Trigonal RuNb3O8 from first principles

This crystal was derived from RuIr3O8 (R-3; itself made from IrO2 by substitution) by replacing Ir by Nb.

The geometry is from PBEsol (VASP, 520 eV cutoff) under symmetry constraints. Values from the machine-learned potential SevenNet-0 and r2SCAN (VASP) follow a separate relaxation.

Computing times, on virtual CPUs of a shared server
Method | k-points | One run
PBEsol (VASP) | 7×7×7 | 5.2 min on 1 CPU
r2SCAN (VASP) | 7×7×7 | 5.8 min on 2 CPUs
SevenNet-0 | n/a | under 1 s on 1 CPU
One run is the wall time to compute the 12-atom cell from scratch, at fixed geometry with those k-points, plus any analysis of its bands, orbitals and charges, which differs between methods.

A machine-learned potential finds that this structure, once disturbed, distorts and gains at least 67 meV per atom. The density of states is a broadened average over interpolated bands, and can be 20% or more from the value at the Fermi level itself. A review of the runs doubts the density of states, as the average over energy may be far from the value at the Fermi level itself, and can even change the other way.

The crystal is trigonal (R-3). Its primitive cell in fractional coordinates:
a, b, c = 4.981, 4.981, 4.981 Å; α, β, γ = 90.42°, 90.42°, 90.42°
O 0.847 0.847 0.847
O 0.3449 0.1544 0.6582
O 0.1544 0.6582 0.3449
O 0.6582 0.3449 0.1544
O 0.153 0.153 0.153
O 0.6551 0.8456 0.3418
O 0.8456 0.3418 0.6551
O 0.3418 0.6551 0.8456
Ru 0.5 0.5 0.5
Nb 0 0.5 0
Nb 0.5 0 0
Nb 0 0 0.5

Property | Method and value
Formation energy (eV/atom) | PBEsol gives −2.190, SevenNet-0 gives −2.053, r2SCAN gives −2.222
Volume per atom (Å³) | PBEsol gives 10.30, SevenNet-0 gives 10.90, r2SCAN gives 10.70
Bulk modulus (GPa) | SevenNet-0 gives 223
Density of states within 0.4 eV of E_F (states/eV per atom) | PBEsol gives 0.61, r2SCAN gives 0.54

It has no band gap in PBEsol, and the states at the Fermi level are mainly Nb d and Ru d.

At 0 K, SevenNet-0 finds it unstable, with imaginary vibration at the zone centre (down to 93i cm⁻¹).